La6HfNbBi10 (P-31m)

This crystal was derived from La3TiBi5 (P63/mcm) by replacing 50% of the Ti by Nb in an ordered pattern, then replacing Ti by Hf.

How was it computed?
r2SCAN: meta-GGA DFT (VASP), gave the structure
PBEsol: plane-wave DFT (VASP), relaxed for itself
PET-OMAD-S: machine-learned potential, relaxed for itself

Computing times, on virtual CPUs of a shared Intel Xeon server
Method | k-points | One run
r2SCAN (VASP) | 4×4×5 | 6.7 min on 16 CPUs
PBEsol (VASP) | 4×4×5 | 6.4 min on 16 CPUs
TM (VASP) | 4×4×5 | 41 min on 12 CPUs
PET-OMAD-S | n/a | under 1 s on 1 CPU
One run is the wall time to compute the 18-atom cell from scratch, at fixed geometry with those k-points, plus any analysis of its bands, orbitals and charges, which differs between methods.

The density of states is a broadened average over interpolated bands, and can be 20% or more from the value at the Fermi level itself.

Where are the atoms?
The crystal is trigonal (P-31m). Its primitive cell in POSCAR format:
La6HfNbBi10
1.0
-4.9377 8.5524 0
-4.9377 -8.5524 0
0 0 6.461
Nb Hf La Bi
1 1 6 10
Direct
0 0 0
0 0 0.5
0.3803 0 0.2507
0.6197 0 0.7493
0.3803 0.3803 0.7493
0.6197 0.6197 0.2507
0 0.3803 0.2507
0 0.6197 0.7493
0.3333 0.6667 0
0.6667 0.3333 0
0.6667 0.3333 0.5
0.3333 0.6667 0.5
0.7435 0 0.2466
0.2565 0 0.7534
0.7435 0.7435 0.7534
0.2565 0.2565 0.2466
0 0.7435 0.2466
0 0.2565 0.7534

What does the calculation predict?
Property | r2SCAN | PBEsol | PET-OMAD-S
Formation energy (eV/atom) | −0.901 | −0.799 | −0.723
Volume per atom (Å³) | 30.32 | 28.92 | 29.13
Bulk modulus (GPa) | n/a | n/a | 53
Density of states within 0.4 eV of E_F (states/eV per atom) | 0.44 | 0.50 | n/a

It has no band gap in r2SCAN. PBEsol in the program GPAW has no result, as it didn't converge within the allowed steps.

What is known of its stability?
At 0 K, PET-OMAD-S finds no imaginary vibration in a supercell of 36 atoms.